Crystal record: Hf2Si3C5 (I-4m2)

Hf2Si3C5 was built from Ti2Si3C5 (I-4m2; itself made from SiC by substitution) by replacing Ti by Hf.

Method
r2SCAN: meta-GGA DFT (our DFT code), gave the structure
PBEsol: plane-wave DFT (our DFT code), relaxed for itself
MACE-MPA-0: machine-learned potential, relaxed for itself
HSE06: hybrid DFT (our DFT code), relaxed for itself

Computing times, on virtual CPUs of a shared AMD EPYC server
Method | k-points | One run
r2SCAN (our DFT code) | 10×10×10 | 1.8 min on 1 CPU
r2SCAN (VASP) | 10×10×10 | not given
PBEsol (our DFT code) | 10×10×10 | 67 s on 1 CPU
r2SCAN+rVV10 (VASP) | 10×10×10 | not given
HSE06 (our DFT code) | 10×10×10 | 77 s on 16 CPUs
MACE-MPA-0 | n/a | under 1 s on 1 CPU
One run is the wall time to compute the 10-atom cell from scratch, at fixed geometry with those k-points, plus any analysis of its bands, orbitals and charges, which differs between methods.

A machine-learned potential finds that this structure, once disturbed, distorts and gains at least 35 meV per atom. The formation energy's elemental references include diamond-cubic C. The density of states is a broadened average over interpolated bands, and can be 20% or more from the value at the Fermi level itself.

Structure
The crystal is tetragonal, I-4m2 (No. 119), with a = 3.243 Å, c = 23.633 Å. Its sites are C 2a (0, 0, 0), 4e (0, 0, 0.3833), 4e (0, 0, 0.2058); Si 4f (0, 1/2, 0.1605), 2d (1/2, 0, 1/4); Hf 4f (1/2, 0, 0.0574).

Properties
Property | r2SCAN | PBEsol | MACE-MPA-0 | HSE06
Formation energy (eV/atom) | −0.230 | −0.105 | −0.125 | −0.142
Volume per atom (Å³) | 12.43 | 12.33 | 12.51 | 12.41
Bulk modulus (GPa) | n/a | 187 | 178 | n/a
Density of states at E_F (states/eV per atom) | 0.05 | 0.09 | n/a | n/a
Shear modulus (GPa) | n/a | 57 | 46 | n/a
Debye temperature from elasticity (K) | n/a | 421 | 381 | n/a
Highest phonon at Γ (cm⁻¹) | n/a | 798 | 695 | n/a

It has no band gap in r2SCAN.

Stability
At 0 K, PBEsol finds no imaginary vibration at the zone centre, though MACE-MPA-0 finds it unstable, with imaginary vibration in a supercell of 40 atoms (down to 61i cm⁻¹).